Relaxed structures: Ti3Ag2

One point defect at a time was put into Ti3Ag2: Ti vacancy (next to 8 Ti); Ti-on-Ag antisite. The perfect cell has 25 atoms. Its lattice was held, and the atoms relaxed.

Ti3Ag2 (I4/mmm), relaxed in r2SCAN+D3(BJ):
{"group": "I4/mmm", "cell": {"a": 3.174, "c": 16.456}, "sites": [["Ag", "4e", 0, 0, 0.1984], ["Ti", "2a", 0, 0, 0], ["Ti", "4e", 0, 0, 0.3997]]}

A neutral Ti vacancy (next to 8 Ti) in Ti3Ag2 (I4/mmm), 25-atom cell, relaxed in r2SCAN:
{"group": "I4/m", "cell": {"a": 7.141, "c": 16.609}, "sites": [["Ag", "4e", 0, 0, 0.2042], ["Ag", "16i", 0.1029, 0.3123, 0.3059], ["Ti", "4e", 0, 0, 0.3902], ["Ti", "8h", 0.0686, 0.2872, 0.5], ["Ti", "16i", 0.0948, 0.2782, 0.088]]}

A neutral Ti vacancy (next to 8 Ti) in Ti3Ag2 (I4/mmm), 25-atom cell, relaxed in PBEsol:
{"group": "I4/m", "cell": {"a": 7.091, "c": 16.36}, "sites": [["Ag", "4e", 0, 0, 0.2048], ["Ag", "16i", 0.1015, 0.311, 0.3058], ["Ti", "4e", 0, 0, 0.3925], ["Ti", "8h", 0.0692, 0.2922, 0.5], ["Ti", "16i", 0.0956, 0.2786, 0.0895]]}

A neutral Ti vacancy (next to 8 Ti) in Ti3Ag2 (I4/mmm), 25-atom cell, relaxed in r2SCAN+D3(BJ):
{"group": "I4/m", "cell": {"a": 7.097, "c": 16.456}, "sites": [["Ag", "4e", 0, 0, 0.2046], ["Ag", "16i", 0.1027, 0.312, 0.3058], ["Ti", "4e", 0, 0, 0.3906], ["Ti", "8h", 0.0683, 0.2885, 0.5], ["Ti", "16i", 0.0948, 0.2776, 0.0883]]}

A neutral Ti-on-Ag antisite in Ti3Ag2 (I4/mmm), 25-atom cell, relaxed in r2SCAN:
{"group": "I4", "cell": {"a": 7.141, "c": 16.609}, "sites": [["Ag", "2a", 0, 0, 0.4003], ["Ag", "8c", 0.0965, 0.2941, 0.9013], ["Ag", "8c", 0.1009, 0.3004, 0.2986], ["Ti", "2a", 0, 0, 0.0066], ["Ti", "2a", 0, 0, 0.1959], ["Ti", "2a", 0, 0, 0.6101], ["Ti", "2a", 0, 0, 0.7865], ["Ti", "8c", 0.0895, 0.3137, 0.0987], ["Ti", "8c", 0.1011, 0.2956, 0.5007], ["Ti", "8c", 0.1078, 0.3022, 0.7009]]}

A neutral Ti-on-Ag antisite in Ti3Ag2 (I4/mmm), 25-atom cell, relaxed in PBEsol:
{"group": "I4", "cell": {"a": 7.091, "c": 16.36}, "sites": [["Ag", "2a", 0, 0, 0.4006], ["Ag", "8c", 0.0967, 0.2941, 0.9014], ["Ag", "8c", 0.1001, 0.3006, 0.2986], ["Ti", "2a", 0, 0, 0.0067], ["Ti", "2a", 0, 0, 0.1963], ["Ti", "2a", 0, 0, 0.6091], ["Ti", "2a", 0, 0, 0.7862], ["Ti", "8c", 0.0886, 0.3143, 0.0992], ["Ti", "8c", 0.1016, 0.2958, 0.5007], ["Ti", "8c", 0.1073, 0.3007, 0.7005]]}

A neutral Ti-on-Ag antisite in Ti3Ag2 (I4/mmm), 25-atom cell, relaxed in r2SCAN+D3(BJ):
{"group": "I4", "cell": {"a": 7.097, "c": 16.456}, "sites": [["Ag", "2a", 0, 0, 0.4005], ["Ag", "8c", 0.0967, 0.294, 0.9012], ["Ag", "8c", 0.1005, 0.3005, 0.2987], ["Ti", "2a", 0, 0, 0.0062], ["Ti", "2a", 0, 0, 0.1964], ["Ti", "2a", 0, 0, 0.6095], ["Ti", "2a", 0, 0, 0.7868], ["Ti", "8c", 0.0899, 0.3125, 0.0989], ["Ti", "8c", 0.101, 0.296, 0.5006], ["Ti", "8c", 0.1073, 0.3018, 0.7008]]}
